Relaxed structures: Ti5In2Sn

One point defect at a time was put into Ti5In2Sn: In-on-Ti antisite (next to 4 Sn and 8 Ti); Sn vacancy. The perfect cell has 40 atoms. Its lattice was held, and the atoms relaxed.

Ti5In2Sn (I4/mmm), relaxed in r2SCAN+rVV10:
{"group": "I4/mmm", "cell": {"a": 4.145, "c": 17.001}, "sites": [["In", "4e", 0, 0, 0.2489], ["Sn", "2b", 0, 0, 0.5], ["Ti", "2a", 0, 0, 0], ["Ti", "8g", 0, 0.5, 0.121]]}

A neutral In-on-Ti antisite (next to 4 Sn and 8 Ti) in Ti5In2Sn (I4/mmm), 40-atom cell, relaxed in r2SCAN:
{"group": "I4/m", "cell": {"a": 9.304, "c": 17.047}, "sites": [["In", "2a", 0, 0, 0], ["In", "4e", 0, 0, 0.2479], ["In", "16i", 0.0995, 0.2995, 0.2504], ["Sn", "2b", 0, 0, 0.5], ["Sn", "8h", 0.1001, 0.3069, 0], ["Ti", "8g", 0, 0.5, 0.1209], ["Ti", "8h", 0.1004, 0.2941, 0.5], ["Ti", "16i", 0.0991, 0.7993, 0.379], ["Ti", "16i", 0.1026, 0.7965, 0.1207]]}

A neutral In-on-Ti antisite (next to 4 Sn and 8 Ti) in Ti5In2Sn (I4/mmm), 40-atom cell, relaxed in PBEsol:
{"group": "I4/m", "cell": {"a": 9.228, "c": 16.846}, "sites": [["In", "2a", 0, 0, 0], ["In", "4e", 0, 0, 0.2474], ["In", "16i", 0.0995, 0.2996, 0.2505], ["Sn", "2b", 0, 0, 0.5], ["Sn", "8h", 0.1003, 0.3065, 0], ["Ti", "8g", 0, 0.5, 0.1206], ["Ti", "8h", 0.1005, 0.2948, 0.5], ["Ti", "16i", 0.0987, 0.7997, 0.3793], ["Ti", "16i", 0.1029, 0.7958, 0.1204]]}

A neutral In-on-Ti antisite (next to 4 Sn and 8 Ti) in Ti5In2Sn (I4/mmm), 40-atom cell, relaxed in r2SCAN+rVV10:
{"group": "I4/m", "cell": {"a": 9.268, "c": 17.001}, "sites": [["In", "2a", 0, 0, 0], ["In", "4e", 0, 0, 0.248], ["In", "16i", 0.0995, 0.2995, 0.2504], ["Sn", "2b", 0, 0, 0.5], ["Sn", "8h", 0.1, 0.3068, 0], ["Ti", "8g", 0, 0.5, 0.1211], ["Ti", "8h", 0.1005, 0.294, 0.5], ["Ti", "16i", 0.0991, 0.7994, 0.3789], ["Ti", "16i", 0.1025, 0.7966, 0.1208]]}

A neutral Sn vacancy in Ti5In2Sn (I4/mmm), 40-atom cell, relaxed in r2SCAN:
{"group": "I4/m", "cell": {"a": 9.304, "c": 17.047}, "sites": [["In", "4e", 0, 0, 0.2493], ["In", "16i", 0.0998, 0.2998, 0.2489], ["Sn", "8h", 0.0996, 0.3005, 0.5], ["Ti", "2b", 0, 0, 0.5], ["Ti", "8g", 0, 0.5, 0.1208], ["Ti", "8h", 0.0981, 0.2958, 0], ["Ti", "16i", 0.1002, 0.7989, 0.1199], ["Ti", "16i", 0.1008, 0.8003, 0.3787]]}

A neutral Sn vacancy in Ti5In2Sn (I4/mmm), 40-atom cell, relaxed in PBEsol:
{"group": "I4/m", "cell": {"a": 9.228, "c": 16.846}, "sites": [["In", "4e", 0, 0, 0.2504], ["In", "16i", 0.0997, 0.2997, 0.2511], ["Sn", "8h", 0.0982, 0.301, 0], ["Ti", "2a", 0, 0, 0], ["Ti", "8g", 0, 0.5, 0.1205], ["Ti", "8h", 0.0973, 0.2913, 0.5], ["Ti", "16i", 0.0997, 0.7992, 0.3812], ["Ti", "16i", 0.1017, 0.8004, 0.1205]]}

A neutral Sn vacancy in Ti5In2Sn (I4/mmm), 40-atom cell, relaxed in r2SCAN+rVV10:
{"group": "I4/m", "cell": {"a": 9.268, "c": 17.001}, "sites": [["In", "4e", 0, 0, 0.2506], ["In", "16i", 0.0998, 0.2998, 0.2511], ["Sn", "8h", 0.0994, 0.3006, 0], ["Ti", "2a", 0, 0, 0], ["Ti", "8g", 0, 0.5, 0.1209], ["Ti", "8h", 0.098, 0.295, 0.5], ["Ti", "16i", 0.1, 0.799, 0.3802], ["Ti", "16i", 0.1009, 0.8003, 0.1214]]}
